Relaxed structures: Ta2VC3

A uniaxial stress strained Ta2VC3 along [0001]. Positive strain is tensile. Indices refer to the conventional cell of the ordered crystal (P-3m1). On the cubic axes of the simpler crystal in which V and Ta aren't told apart, [0001] is of the type <111>. The atoms and the rest of the lattice relaxed, so that the only stress is the imposed one.

Ta2VC3 (P-3m1), -0.8% uniaxial strain along [0001], relaxed in PBE (VASP):
{"group": "P-3m1", "cell": {"a": 3.121, "c": 7.466}, "sites": [["C", "1b", 0, 0, 0.5], ["C", "2d", "1/3", "2/3", 0.1547], ["Ta", "2d", "1/3", "2/3", 0.6771], ["V", "1a", 0, 0, 0]]}

Ta2VC3 (P-3m1), -1.6% uniaxial strain along [0001], relaxed in PBE (VASP):
{"group": "P-3m1", "cell": {"a": 3.128, "c": 7.406}, "sites": [["C", "1b", 0, 0, 0.5], ["C", "2d", "1/3", "2/3", 0.1546], ["Ta", "2d", "1/3", "2/3", 0.6775], ["V", "1a", 0, 0, 0]]}

Ta2VC3 (P-3m1), -2.4% uniaxial strain along [0001], relaxed in PBE (VASP):
{"group": "P-3m1", "cell": {"a": 3.135, "c": 7.346}, "sites": [["C", "1b", 0, 0, 0.5], ["C", "2d", "1/3", "2/3", 0.1545], ["Ta", "2d", "1/3", "2/3", 0.6781], ["V", "1a", 0, 0, 0]]}

Ta2VC3 (P-3m1), -2.4% uniaxial strain along [0001], other dimensions held, relaxed in PBE (VASP):
{"group": "P-3m1", "cell": {"a": 3.114, "c": 7.346}, "sites": [["C", "1b", 0, 0, 0.5], ["C", "2d", "1/3", "2/3", 0.154], ["Ta", "2d", "1/3", "2/3", 0.6777], ["V", "1a", 0, 0, 0]]}
